Relaxed structures: Mg2GeSiN4

The amount of S in Mg2GeSiN4 was varied, by putting it in place of one N atom (site 1 of 4) in cells of 32 and 16 atoms. In each cell the atoms and the lattice relaxed.

S substituting for N (site 1 of 4) in Mg2GeSiN4 (Pc), 6.25% S, relaxed in r2SCAN (VASP):
32
Lattice="5.1629 -0.0131 5.5495 -5.142 -0.0334 5.5298 5.1393 -6.5993 0.0383" pbc="T T T"
N 1.932 -2.31 0.353
Si 2.698 -5.608 2.206
Mg 2.494 -2.461 2.344
N 4.406 -5.648 2.417
N 1.933 -4.314 3.035
Ge 5.193 -4.127 3.187
Mg -0.001 -0.797 3.289
N 2.201 -0.596 3.427
Mg 2.572 -4.209 5.043
N -0.41 -4.061 5.004
N 4.692 -4.043 5.006
Mg 7.761 -4.134 5.051
Si 2.623 -0.8 5.167
N -0.725 -0.958 5.26
N 4.363 -0.952 5.253
Si -2.439 -0.873 5.444
N 1.928 -2.293 5.789
Ge 5.2 -2.476 5.947
Mg 0.029 -5.837 6.027
Ge 0.061 -2.508 5.964
N 7.299 -5.947 6.141
Mg 5.17 -5.779 6.074
N 2.132 -6.04 6.277
N -0.521 -2.657 7.749
Mg 2.704 -2.706 7.675
N 4.778 -2.591 7.795
Si 2.621 -5.815 7.969
N 4.364 -5.644 7.976
N 1.922 -4.361 8.604
Ge 5.214 -4.169 8.733
Mg -0.414 -0.88 8.777
S 2.019 -0.738 8.902

S substituting for N (site 1 of 4) in Mg2GeSiN4 (Pc), 6.25% S, relaxed in PBEsol (VASP):
32
Lattice="5.1712 -0.0123 5.5447 -5.1517 -0.0324 5.5263 5.1485 -6.6171 0.0365" pbc="T T T"
N 1.927 -2.321 0.348
Si 2.703 -5.62 2.206
Mg 2.5 -2.466 2.343
N 4.419 -5.66 2.42
N 1.933 -4.321 3.035
Ge 5.205 -4.137 3.183
Mg 0.001 -0.799 3.283
N 2.204 -0.597 3.421
Mg 2.577 -4.223 5.044
N -0.414 -4.067 4.997
Mg 7.775 -4.145 5.05
N 4.699 -4.049 4.999
Si 2.621 -0.803 5.164
N -0.723 -0.966 5.259
N 4.369 -0.959 5.252
Si -2.444 -0.877 5.445
N 1.926 -2.302 5.783
Ge 5.206 -2.484 5.939
Mg 0.028 -5.851 6.016
Ge 0.061 -2.516 5.959
N 7.312 -5.96 6.132
Mg 5.181 -5.794 6.064
N 2.134 -6.049 6.267
N -0.519 -2.666 7.741
Mg 2.709 -2.713 7.67
N 4.787 -2.598 7.785
Si 2.624 -5.829 7.962
N 4.373 -5.653 7.971
N 1.922 -4.369 8.599
Ge 5.223 -4.177 8.723
Mg -0.414 -0.881 8.765
S 2.023 -0.734 8.896

S substituting for N (site 1 of 4) in Mg2GeSiN4 (Pc), 12.5% S, spin-polarized, relaxed in r2SCAN (VASP):
16
Lattice="5.1981 0.0243 0.0356 0.0383 -0.0549 5.6498 -0.0317 -6.6253 0.0673" pbc="T T T"
Si 2.791 -0.83 0.231
N 1.92 -2.355 0.342
Ge 0.065 -2.501 0.405
Mg 0.033 -5.792 0.5
N 2.134 -5.845 0.705
N 4.73 -2.661 2.251
Mg 2.638 -2.625 2.256
Si 2.697 -5.673 2.351
N 4.43 -5.618 2.492
N 1.951 -4.322 3.142
Ge 0.079 -4.169 3.229
Mg 4.777 -0.86 3.311
S 2.053 -0.685 3.579
Mg 2.645 -4.198 5.116
N 4.776 -4.056 5.085
N 4.502 -0.998 5.381

S substituting for N (site 1 of 4) in Mg2GeSiN4 (Pc), 12.5% S, spin-polarized, relaxed in PBEsol (VASP):
16
Lattice="5.2092 0.0271 0.0352 0.0379 -0.0529 5.6485 -0.0351 -6.648 0.0647" pbc="T T T"
Si 2.779 -0.827 0.184
N 1.922 -2.355 0.348
Ge 0.06 -2.509 0.405
Mg 0.026 -5.809 0.496
N 2.134 -5.871 0.703
N 4.741 -2.663 2.252
Mg 2.648 -2.642 2.257
Si 2.705 -5.69 2.35
N 4.442 -5.636 2.492
N 1.952 -4.338 3.145
Ge 0.077 -4.181 3.23
Mg 4.794 -0.86 3.306
S 2.065 -0.69 3.583
Mg 2.649 -4.205 5.119
N 4.781 -4.064 5.087
N 4.509 -0.995 5.384
